Relaxed structures: PbSnS2

Biaxial strain was applied to PbSnS2 in the (0001) plane. Positive strain is tensile. Indices refer to the conventional cell of the ordered crystal (R-3m). On the cubic axes of the simpler crystal in which Sn and Pb aren't told apart, (0001) is of the type {111}. The atoms and the rest of the lattice relaxed, so that the only stress is the imposed one.

PbSnS2 (R-3m), relaxed in MS1 (VASP):
{"group": "R-3m", "cell": {"a": 4.175, "c": 20.459}, "sites": [["Pb", "3a", 0, 0, 0], ["S", "6c", 0, 0, 0.2474], ["Sn", "3b", 0, 0, 0.5]]}

PbSnS2 (R-3m), +0.5% biaxial strain in the (0001) plane, relaxed in r2SCAN (VASP):
{"group": "R-3m", "cell": {"a": 4.19, "c": 20.318}, "sites": [["Pb", "3a", 0, 0, 0], ["S", "6c", 0, 0, 0.2472], ["Sn", "3b", 0, 0, 0.5]]}

PbSnS2 (R-3m), +0.5% biaxial strain in the (0001) plane, relaxed in PBEsol (VASP):
{"group": "R-3m", "cell": {"a": 4.137, "c": 20.065}, "sites": [["Pb", "3a", 0, 0, 0], ["S", "6c", 0, 0, 0.2471], ["Sn", "3b", 0, 0, 0.5]]}

PbSnS2 (R-3m), +0.5% biaxial strain in the (0001) plane, relaxed in MS1 (VASP):
{"group": "R-3m", "cell": {"a": 4.196, "c": 20.359}, "sites": [["Pb", "3a", 0, 0, 0], ["S", "6c", 0, 0, 0.2474], ["Sn", "3b", 0, 0, 0.5]]}

PbSnS2 (R-3m), +1% biaxial strain in the (0001) plane, relaxed in r2SCAN (VASP):
{"group": "R-3m", "cell": {"a": 4.211, "c": 20.201}, "sites": [["Pb", "3a", 0, 0, 0], ["S", "6c", 0, 0, 0.2472], ["Sn", "3b", 0, 0, 0.5]]}

PbSnS2 (R-3m), +1% biaxial strain in the (0001) plane, relaxed in PBEsol (VASP):
{"group": "R-3m", "cell": {"a": 4.157, "c": 19.956}, "sites": [["Pb", "3a", 0, 0, 0], ["S", "6c", 0, 0, 0.2471], ["Sn", "3b", 0, 0, 0.5]]}

PbSnS2 (R-3m), +1% biaxial strain in the (0001) plane, relaxed in MS1 (VASP):
{"group": "R-3m", "cell": {"a": 4.217, "c": 20.251}, "sites": [["Pb", "3a", 0, 0, 0], ["S", "6c", 0, 0, 0.2474], ["Sn", "3b", 0, 0, 0.5]]}

PbSnS2 (R-3m), +1.5% biaxial strain in the (0001) plane, relaxed in r2SCAN (VASP):
{"group": "R-3m", "cell": {"a": 4.232, "c": 20.099}, "sites": [["Pb", "3a", 0, 0, 0], ["S", "6c", 0, 0, 0.2473], ["Sn", "3b", 0, 0, 0.5]]}

PbSnS2 (R-3m), +1.5% biaxial strain in the (0001) plane, relaxed in PBEsol (VASP):
{"group": "R-3m", "cell": {"a": 4.178, "c": 19.846}, "sites": [["Pb", "3a", 0, 0, 0], ["S", "6c", 0, 0, 0.2471], ["Sn", "3b", 0, 0, 0.5]]}

PbSnS2 (R-3m), +1.5% biaxial strain in the (0001) plane, relaxed in MS1 (VASP):
{"group": "R-3m", "cell": {"a": 4.238, "c": 20.152}, "sites": [["Pb", "3a", 0, 0, 0], ["S", "6c", 0, 0, 0.2474], ["Sn", "3b", 0, 0, 0.5]]}

PbSnS2 (R-3m), +1.5% biaxial strain in the (0001) plane, other dimensions held, relaxed in r2SCAN (VASP):
{"group": "R-3m", "cell": {"a": 4.232, "c": 20.426}, "sites": [["Pb", "3a", 0, 0, 0], ["S", "6c", 0, 0, 0.2473], ["Sn", "3b", 0, 0, 0.5]]}

PbSnS2 (R-3m), +1.5% biaxial strain in the (0001) plane, other dimensions held, relaxed in PBEsol (VASP):
{"group": "R-3m", "cell": {"a": 4.178, "c": 20.174}, "sites": [["Pb", "3a", 0, 0, 0], ["S", "6c", 0, 0, 0.2472], ["Sn", "3b", 0, 0, 0.5]]}

PbSnS2 (R-3m), +1.5% biaxial strain in the (0001) plane, other dimensions held, relaxed in MS1 (VASP):
{"group": "R-3m", "cell": {"a": 4.238, "c": 20.455}, "sites": [["Pb", "3a", 0, 0, 0], ["S", "6c", 0, 0, 0.2475], ["Sn", "3b", 0, 0, 0.5]]}
